Relaxed structures: TiMoAl4

Films of TiMoAl4 with (100) faces were cut to different thicknesses. Each has the bulk's composition, and bare surfaces. Indices refer to the conventional cell of the ordered crystal (P2/m). The in-plane lattice was held at the bulk's, and all atoms relaxed.

The (100) surface of TiMoAl4 (P2/m), 6.1 Å film, relaxed in PBE (Quantum ESPRESSO):
12
Lattice="3.9078 0 0 0 7.8305 0 0 0 17.3021" pbc="T T F"
Al 1.954 3.965 6.464
Al 1.954 7.765 6.464
Ti 0 1.95 6.757
Mo 0 5.865 6.906
Al 0 0.01 8.651
Al 1.954 1.95 8.651
Al 0 3.89 8.651
Al 1.954 5.865 8.651
Mo 0 5.865 10.396
Ti 0 1.95 10.545
Al 1.954 3.965 10.838
Al 1.954 7.765 10.838

The (100) surface of TiMoAl4 (P2/m), 12.2 Å film, relaxed in PBE (Quantum ESPRESSO):
24
Lattice="3.9078 0 0 0 7.8305 0 0 0 23.4062" pbc="T T F"
Al 1.954 3.954 6.464
Al 1.954 7.752 6.465
Ti 0 1.941 6.762
Mo 0 5.856 6.917
Al 0 0.005 8.627
Al 1.954 1.937 8.627
Al 0 3.879 8.632
Al 1.954 5.857 8.658
Mo 0 5.849 10.443
Ti 0 1.955 10.56
Al 1.954 3.917 10.811
Al 1.954 7.808 10.771
Al 1.954 1.958 12.635
Al 1.954 5.848 12.596
Ti 0 7.81 12.846
Mo 0 3.916 12.964
Al 1.954 3.908 14.748
Al 0 1.93 14.779
Al 0 5.886 14.774
Al 1.954 7.829 14.779
Mo 0 3.909 16.489
Ti 0 7.824 16.644
Al 1.954 2.014 16.942
Al 1.954 5.812 16.942

The (100) surface of TiMoAl4 (P2/m), 18.3 Å film, relaxed in PBE (Quantum ESPRESSO):
36
Lattice="3.9078 0 0 0 7.8305 0 0 0 29.5104" pbc="T T F"
Al 1.954 3.952 6.466
Al 1.954 7.748 6.47
Ti 0 1.939 6.767
Mo 0 5.852 6.917
Al 0 0 8.628
Al 1.954 1.935 8.627
Al 0 3.88 8.634
Al 1.954 5.855 8.662
Mo 0 5.852 10.45
Ti 0 1.954 10.553
Al 1.954 3.914 10.808
Al 1.954 7.806 10.771
Al 1.954 1.96 12.622
Al 1.954 5.837 12.601
Ti 0 7.8 12.856
Mo 0 3.912 12.973
Al 0 1.927 14.754
Al 1.954 3.9 14.755
Al 0 5.873 14.756
Al 1.954 7.815 14.755
Mo 0 3.888 16.538
Ti 0 0 16.654
Al 1.954 1.963 16.91
Al 1.954 5.84 16.888
Al 1.954 3.886 18.702
Al 1.954 7.825 18.739
Ti 0 5.845 18.958
Mo 0 1.948 19.06
Al 1.954 1.945 20.849
Al 0 3.92 20.876
Al 1.954 5.865 20.884
Al 0 7.8 20.882
Mo 0 1.948 22.593
Ti 0 5.861 22.743
Al 1.954 0.052 23.04
Al 1.954 3.848 23.044
